TbNi9In2 (P4/mbm)

The starting structure is Materials Project mp-1191278.

VASP relaxed the atoms and the lattice in PBE, with PBE PAW potentials (Ni_pv, In_d, Tb_3), a 520 eV cutoff, Gaussian smearing of 0.1 eV and 3×3×6 k-points along the computed cell's own vectors. The spins are collinear and spin–orbit coupling is left out, so no moment has an orbital part. An atom's moment is the part within a sphere round it, so the atoms' moments needn't add up to the cell's.

Computing times, on virtual CPUs of a shared Intel Xeon server
Method | k-points | Work | Runs | Total CPU time
PBE (VASP) | 3×3×6 | 1 cell of 24 atoms, relaxed | 2 | 2.1 h
A total includes any relaxation, mostly from another method's geometry, and further runs for band edges, spin states, other properties or references, whose cells and meshes can differ.

The 4f electrons of Tb are frozen in the core, as in Tb³⁺, so no computed moment includes theirs. By Hund's rules the free ion has 9 μB, from spin and orbit together, and a crystal's field can lower that. The PBE formation energy is against the pure elements, each relaxed by the same method, and has no fitted corrections. In a test on known compounds, such values lay typically 0.05 eV per atom from measured enthalpies, and over 0.18 in one case of ten. It doesn't show whether the crystal is stable against other compounds.

The crystal is tetragonal (P4/mbm). Its 24-atom cell in JSON:
{"lattice_angstrom": [[8.2225, 0.0, 0.0], [0.0, 8.2225, 0.0], [0.0, 0.0, 4.8362]], "species": ["Ni", "Ni", "Ni", "Ni", "Ni", "Ni", "Ni", "Ni", "Ni", "Ni", "Ni", "Ni", "Ni", "Ni", "Ni", "Ni", "Ni", "Ni", "In", "In", "In", "In", "Tb", "Tb"], "fractional": [[0.0, 0.5, 0.5], [0.5, 0.0, 0.5], [0.5641, 0.7061, 0.5], [0.4359, 0.2939, 0.5], [0.9359, 0.2061, 0.5], [0.0641, 0.7939, 0.5], [0.7061, 0.4359, 0.5], [0.2939, 0.5641, 0.5], [0.2061, 0.0641, 0.5], [0.7939, 0.9359, 0.5], [0.3236, 0.8236, 0.7514], [0.6764, 0.1764, 0.7514], [0.1764, 0.3236, 0.7514], [0.8236, 0.6764, 0.7514], [0.6764, 0.1764, 0.2486], [0.3236, 0.8236, 0.2486], [0.8236, 0.6764, 0.2486], [0.1764, 0.3236, 0.2486], [0.1247, 0.6247, 0.0], [0.8753, 0.3753, 0.0], [0.3753, 0.1247, 0.0], [0.6247, 0.8753, 0.0], [0.5, 0.5, 0.0], [0.0, 0.0, 0.0]]}

Spin moments in μB, without the 4f electrons of Tb, in the same order of atoms:
PBE: 0.13 0.13 0.21 0.21 0.21 0.21 0.21 0.21 0.21 0.21 0.16 0.16 0.16 0.16 0.16 0.16 0.16 0.16 −0.01 −0.01 −0.01 −0.01 −0.03 −0.03

Net spin moment of the 24-atom cell, without the 4f electrons of Tb: PBE gives 2.93 μB
Formation energy: PBE gives −0.220 eV/atom
Volume: PBE gives 13.62 Å³ per atom

In PBE the state given has parallel spins, and no gap or one of under 0.1 eV. Its spins started with sizes of 1.5 μB on Ni. The crystal was relaxed from a start with parallel spins. No other order was tried, so the true one is left open. The relaxation kept the symmetry of the atoms and their starting spins. Any distortions of under 0.02 Å were then averaged out.